Relaxed structures: Sc2Se2Te

One point defect at a time was put into a sheet of Sc2Se2Te: Se vacancy (6-fold site); Te vacancy. The perfect cell has 35 atoms. Its lattice was held, and the atoms relaxed.

A neutral Se vacancy (6-fold site) in a sheet of Sc2Se2Te, 35-atom cell, relaxed in PBE (Quantum ESPRESSO):
34
Lattice="9.8669 -3.418 0 -1.9734 10.254 0 0 0 19.4676" pbc="T T F"
Te 0.028 0.016 6.544
Te 3.918 0.016 6.544
Te 7.876 0.01 6.502
Te 1.973 3.385 6.544
Te 5.937 3.429 6.502
Te 0.001 6.816 6.502
Te 3.947 6.836 6.496
Sc 5.9 -1.142 8.17
Sc -0.055 2.308 8.174
Sc 3.999 2.311 8.174
Sc 7.894 2.279 8.191
Sc 1.986 5.681 8.17
Sc 5.928 5.715 8.17
Sc 0.002 9.053 8.174
Se 7.903 -2.279 9.881
Se 5.909 1.137 9.884
Se 0.007 4.549 9.884
Se 3.942 4.549 9.881
Se 7.897 4.568 9.884
Se 1.969 7.983 9.881
Sc 4.013 -0.034 11.648
Sc 1.97 3.492 11.648
Sc 3.947 6.836 11.635
Sc 7.831 6.796 11.648
Sc 7.909 0 11.653
Sc 5.912 3.405 11.653
Sc -0.007 6.849 11.653
Se 0.034 2.257 12.897
Se 3.911 2.26 12.897
Se 0.002 9.155 12.897
Se 5.95 -1.152 12.974
Se 7.894 2.279 12.962
Se 1.97 5.729 12.974
Se 5.894 5.678 12.974

A neutral Te vacancy in a sheet of Sc2Se2Te, 35-atom cell, spin-polarized, relaxed in PBE (Quantum ESPRESSO):
34
Lattice="9.8669 -3.418 0 -1.9734 10.254 0 0 0 19.4676" pbc="T T F"
Te 3.891 -0.023 6.491
Te 7.942 -0.036 6.491
Te 1.905 3.352 6.474
Te 5.928 3.478 6.491
Te 4.038 6.809 6.474
Te -0.023 6.928 6.474
Sc 1.973 5.697 8.095
Sc 5.952 -1.143 8.158
Sc 3.928 2.253 8.158
Sc 7.881 2.308 8.158
Sc -0.003 2.414 8.308
Sc 5.804 5.627 8.308
Sc 0.119 9.049 8.308
Se 7.902 -2.289 9.855
Se 1.96 1.137 9.855
Se 5.92 1.139 9.85
Se 0.012 4.59 9.878
Se 3.913 4.551 9.878
Se 7.898 4.57 9.855
Se 1.996 7.949 9.878
Sc 3.946 0.014 11.634
Sc 7.882 -0.008 11.634
Sc 5.932 3.412 11.634
Sc 0 0 11.655
Sc 1.964 3.408 11.653
Sc -0.004 6.85 11.653
Sc 3.961 6.833 11.653
Se 5.915 -1.134 12.953
Se -0.011 2.277 12.962
Se 3.954 2.28 12.953
Se 7.892 2.272 12.953
Se 1.973 5.697 12.954
Se 5.927 5.688 12.962
Se 0.004 9.125 12.962
